Relaxed structures: MgZrAu6

In MgZrAu6, one Zr atom in 4 was replaced by Ti, Hf or Ta. All runs used one cell of 32 atoms, in which the atoms and the lattice relaxed.

MgZrAu6 (C2/m), relaxed in optPBE-vdW (VASP):
{"group": "C2/m", "cell": {"a": 9.202, "b": 4.272, "c": 8.458, "beta": 117.37}, "sites": [["Au", "4i", 0.0009, 0.5, 0.7502], ["Au", "4i", 0.2494, 0.5, 0.1233], ["Au", "4i", 0.2497, 0, 0.3737], ["Mg", "2a", 0, 0, 0], ["Zr", "2c", 0, 0, 0.5]]}

MgZrAu6 (C2/m), relaxed in HSE06 (our DFT code):
{"group": "C2/m", "cell": {"a": 9.16, "b": 4.193, "c": 8.331, "beta": 117.05}, "sites": [["Au", "4i", 0.0006, 0.5, 0.7505], ["Au", "4i", 0.2494, 0.5, 0.625], ["Au", "4i", 0.2499, 0, 0.8759], ["Mg", "2a", 0, 0, 0], ["Zr", "2c", 0, 0, 0.5]]}

Ti substituting for Zr in MgZrAu6 (C2/m), 1 in 4, relaxed in r2SCAN (our DFT code):
{"group": "C2/m", "cell": {"a": 16.634, "b": 8.371, "c": 9.108, "beta": 117.14}, "sites": [["Au", "4i", 0.0614, 0, 0.7532], ["Au", "4i", 0.0627, 0.5, 0.7502], ["Au", "4i", 0.126, 0, 0.5048], ["Au", "4i", 0.1262, 0.5, 0.4999], ["Au", "4i", 0.1854, 0, 0.2483], ["Au", "4i", 0.1876, 0.5, 0.2494], ["Au", "8j", 0.0621, 0.2462, 0.2475], ["Au", "8j", 0.1244, 0.2467, 0.001], ["Au", "8j", 0.1887, 0.2513, 0.7518], ["Mg", "4f", 0.25, 0.25, 0.5], ["Mg", "4i", 0.2491, 0.5, 0.0007], ["Ti", "2a", 0, 0, 0], ["Zr", "2b", 0, 0.5, 0], ["Zr", "4h", 0, 0.2497, 0.5]]}

Ti substituting for Zr in MgZrAu6 (C2/m), 1 in 4, relaxed in PBEsol (our DFT code):
{"group": "C2/m", "cell": {"a": 16.479, "b": 8.272, "c": 9.072, "beta": 117.02}, "sites": [["Au", "4i", 0.0613, 0.5, 0.7527], ["Au", "4i", 0.0624, 0, 0.7502], ["Au", "4i", 0.1258, 0.5, 0.5045], ["Au", "4i", 0.1259, 0, 0.5002], ["Au", "4i", 0.1855, 0.5, 0.2485], ["Au", "4i", 0.1874, 0, 0.2492], ["Au", "8j", 0.0618, 0.2536, 0.2475], ["Au", "8j", 0.1242, 0.2533, 0.0012], ["Au", "8j", 0.1883, 0.2488, 0.7517], ["Mg", "4f", 0.25, 0.25, 0.5], ["Mg", "4i", 0.2491, 0, 0.0006], ["Ti", "2b", 0, 0.5, 0], ["Zr", "2a", 0, 0, 0], ["Zr", "4h", 0, 0.2503, 0.5]]}

Ti substituting for Zr in MgZrAu6 (C2/m), 1 in 4, relaxed in optPBE-vdW (VASP):
{"group": "C2/m", "cell": {"a": 16.871, "b": 8.499, "c": 9.182, "beta": 117.32}, "sites": [["Au", "4i", 0.0616, 0.5, 0.7532], ["Au", "4i", 0.0629, 0, 0.7504], ["Au", "4i", 0.1255, 0.5, 0.5047], ["Au", "4i", 0.1257, 0, 0.4999], ["Au", "4i", 0.1857, 0.5, 0.2488], ["Au", "4i", 0.1877, 0, 0.2496], ["Au", "8j", 0.0623, 0.2537, 0.2479], ["Au", "8j", 0.1241, 0.2529, 0.0009], ["Au", "8j", 0.1887, 0.2487, 0.752], ["Mg", "4f", 0.25, 0.25, 0.5], ["Mg", "4i", 0.2493, 0, 0.0007], ["Ti", "2b", 0, 0.5, 0], ["Zr", "2a", 0, 0, 0], ["Zr", "4h", 0, 0.2503, 0.5]]}

Ti substituting for Zr in MgZrAu6 (C2/m), 1 in 4, relaxed in HSE06 (our DFT code):
{"group": "C2/m", "cell": {"a": 16.616, "b": 8.345, "c": 9.132, "beta": 117.0}, "sites": [["Au", "4i", 0.0612, 0, 0.7528], ["Au", "4i", 0.0623, 0.5, 0.7496], ["Au", "4i", 0.1255, 0, 0.5039], ["Au", "4i", 0.1257, 0.5, 0.4992], ["Au", "4i", 0.1851, 0, 0.2472], ["Au", "4i", 0.1875, 0.5, 0.2491], ["Au", "8j", 0.0616, 0.2462, 0.2466], ["Au", "8j", 0.1242, 0.2472, 0.0005], ["Au", "8j", 0.1883, 0.2513, 0.7509], ["Mg", "4f", 0.25, 0.25, 0.5], ["Mg", "4i", 0.2491, 0.5, 0.0006], ["Ti", "2a", 0, 0, 0], ["Zr", "2b", 0, 0.5, 0], ["Zr", "4h", 0, 0.2496, 0.5]]}

Hf substituting for Zr in MgZrAu6 (C2/m), 1 in 4, relaxed in r2SCAN (our DFT code):
{"group": "C2/m", "cell": {"a": 16.663, "b": 8.395, "c": 9.138, "beta": 117.14}, "sites": [["Au", "4i", 0.0627, 0.5, 0.7514], ["Au", "4i", 0.0628, 0, 0.7501], ["Au", "4i", 0.1257, 0.5, 0.5023], ["Au", "4i", 0.1259, 0, 0.501], ["Au", "4i", 0.1873, 0.5, 0.2493], ["Au", "4i", 0.188, 0, 0.2503], ["Au", "8j", 0.0627, 0.2511, 0.2494], ["Au", "8j", 0.1253, 0.2509, 0.0011], ["Au", "8j", 0.1883, 0.2498, 0.7509], ["Hf", "2b", 0, 0.5, 0], ["Mg", "4f", 0.25, 0.25, 0.5], ["Mg", "4i", 0.2496, 0, 0.0001], ["Zr", "2a", 0, 0, 0], ["Zr", "4h", 0, 0.25, 0.5]]}

Hf substituting for Zr in MgZrAu6 (C2/m), 1 in 4, relaxed in PBEsol (our DFT code):
{"group": "C2/m", "cell": {"a": 16.516, "b": 8.297, "c": 9.098, "beta": 117.04}, "sites": [["Au", "4i", 0.0623, 0.5, 0.7509], ["Au", "4i", 0.0624, 0, 0.7499], ["Au", "4i", 0.1255, 0.5, 0.5021], ["Au", "4i", 0.1256, 0, 0.5012], ["Au", "4i", 0.1873, 0.5, 0.2495], ["Au", "4i", 0.1878, 0, 0.2503], ["Au", "8j", 0.0623, 0.2508, 0.2493], ["Au", "8j", 0.1252, 0.2507, 0.0013], ["Au", "8j", 0.188, 0.2499, 0.7508], ["Hf", "2b", 0, 0.5, 0], ["Mg", "4f", 0.25, 0.25, 0.5], ["Mg", "4i", 0.2496, 0, 0.0001], ["Zr", "2a", 0, 0, 0], ["Zr", "4h", 0, 0.25, 0.5]]}

Hf substituting for Zr in MgZrAu6 (C2/m), 1 in 4, relaxed in optPBE-vdW (VASP):
{"group": "C2/m", "cell": {"a": 16.894, "b": 8.523, "c": 9.21, "beta": 117.31}, "sites": [["Au", "4i", 0.0628, 0.5, 0.7517], ["Au", "4i", 0.063, 0, 0.7502], ["Au", "4i", 0.1252, 0.5, 0.5023], ["Au", "4i", 0.1254, 0, 0.5009], ["Au", "4i", 0.1873, 0.5, 0.2493], ["Au", "4i", 0.188, 0, 0.2504], ["Au", "8j", 0.0629, 0.2512, 0.2496], ["Au", "8j", 0.1248, 0.2508, 0.001], ["Au", "8j", 0.1884, 0.2498, 0.7511], ["Hf", "2b", 0, 0.5, 0], ["Mg", "4f", 0.25, 0.25, 0.5], ["Mg", "4i", 0.2496, 0, 0.0001], ["Zr", "2a", 0, 0, 0], ["Zr", "4h", 0, 0.2499, 0.5]]}

Hf substituting for Zr in MgZrAu6 (C2/m), 1 in 4, relaxed in HSE06 (our DFT code):
{"group": "C2/m", "cell": {"a": 16.646, "b": 8.367, "c": 9.171, "beta": 116.99}, "sites": [["Au", "4i", 0.0623, 0, 0.7502], ["Au", "4i", 0.0624, 0.5, 0.7494], ["Au", "4i", 0.1253, 0, 0.5013], ["Au", "4i", 0.1255, 0.5, 0.5006], ["Au", "4i", 0.1873, 0, 0.2489], ["Au", "4i", 0.1877, 0.5, 0.2497], ["Au", "8j", 0.0623, 0.2494, 0.249], ["Au", "8j", 0.1251, 0.2494, 0.0006], ["Au", "8j", 0.188, 0.2501, 0.7502], ["Hf", "2a", 0, 0, 0], ["Mg", "4f", 0.25, 0.25, 0.5], ["Mg", "4i", 0.2496, 0.5, 0.0001], ["Zr", "2b", 0, 0.5, 0], ["Zr", "4h", 0, 0.2501, 0.5]]}

Ta substituting for Zr in MgZrAu6 (C2/m), 1 in 4, relaxed in r2SCAN (our DFT code):
{"group": "C2/m", "cell": {"a": 16.619, "b": 8.41, "c": 9.1, "beta": 117.18}, "sites": [["Au", "4i", 0.0609, 0.5, 0.7523], ["Au", "4i", 0.0631, 0, 0.7507], ["Au", "4i", 0.1261, 0.5, 0.5074], ["Au", "4i", 0.1263, 0, 0.4984], ["Au", "4i", 0.1856, 0.5, 0.2502], ["Au", "4i", 0.1878, 0, 0.2474], ["Au", "8j", 0.0628, 0.2538, 0.2491], ["Au", "8j", 0.1239, 0.2544, 0.0005], ["Au", "8j", 0.1887, 0.2474, 0.7518], ["Mg", "4f", 0.25, 0.25, 0.5], ["Mg", "4i", 0.2493, 0, 0.0011], ["Ta", "2b", 0, 0.5, 0], ["Zr", "2a", 0, 0, 0], ["Zr", "4h", 0, 0.2492, 0.5]]}

Ta substituting for Zr in MgZrAu6 (C2/m), 1 in 4, relaxed in PBEsol (our DFT code):
{"group": "C2/m", "cell": {"a": 16.475, "b": 8.308, "c": 9.065, "beta": 117.06}, "sites": [["Au", "4i", 0.0609, 0.5, 0.7518], ["Au", "4i", 0.0627, 0, 0.7506], ["Au", "4i", 0.1259, 0.5, 0.5064], ["Au", "4i", 0.126, 0, 0.4991], ["Au", "4i", 0.1857, 0.5, 0.2499], ["Au", "4i", 0.1876, 0, 0.248], ["Au", "8j", 0.0625, 0.2534, 0.2491], ["Au", "8j", 0.1238, 0.2539, 0.0009], ["Au", "8j", 0.1883, 0.2479, 0.7516], ["Mg", "4f", 0.25, 0.25, 0.5], ["Mg", "4i", 0.2493, 0, 0.001], ["Ta", "2b", 0, 0.5, 0], ["Zr", "2a", 0, 0, 0], ["Zr", "4h", 0, 0.2492, 0.5]]}

Ta substituting for Zr in MgZrAu6 (C2/m), 1 in 4, relaxed in optPBE-vdW (VASP):
{"group": "C2/m", "cell": {"a": 16.853, "b": 8.539, "c": 9.173, "beta": 117.37}, "sites": [["Au", "4i", 0.0611, 0.5, 0.7523], ["Au", "4i", 0.0632, 0, 0.7508], ["Au", "4i", 0.1255, 0.5, 0.5073], ["Au", "4i", 0.1258, 0, 0.4982], ["Au", "4i", 0.1857, 0.5, 0.2507], ["Au", "4i", 0.1879, 0, 0.2473], ["Au", "8j", 0.063, 0.2536, 0.2495], ["Au", "8j", 0.1235, 0.2541, 0.0003], ["Au", "8j", 0.1888, 0.2473, 0.7519], ["Mg", "4f", 0.25, 0.25, 0.5], ["Mg", "4i", 0.2495, 0, 0.0011], ["Ta", "2b", 0, 0.5, 0], ["Zr", "2a", 0, 0, 0], ["Zr", "4h", 0, 0.2493, 0.5]]}

Ta substituting for Zr in MgZrAu6 (C2/m), 1 in 4, relaxed in HSE06 (our DFT code):
{"group": "C2/m", "cell": {"a": 16.599, "b": 8.368, "c": 9.136, "beta": 116.98}, "sites": [["Au", "4i", 0.0606, 0.5, 0.7514], ["Au", "4i", 0.0626, 0, 0.7502], ["Au", "4i", 0.1258, 0.5, 0.5061], ["Au", "4i", 0.1258, 0, 0.4981], ["Au", "4i", 0.1854, 0.5, 0.2494], ["Au", "4i", 0.1876, 0, 0.2471], ["Au", "8j", 0.0624, 0.2536, 0.2485], ["Au", "8j", 0.1235, 0.2545, 0.0002], ["Au", "8j", 0.1883, 0.2477, 0.751], ["Mg", "4f", 0.25, 0.25, 0.5], ["Mg", "4i", 0.2492, 0, 0.001], ["Ta", "2b", 0, 0.5, 0], ["Zr", "2a", 0, 0, 0], ["Zr", "4h", 0, 0.2493, 0.5]]}
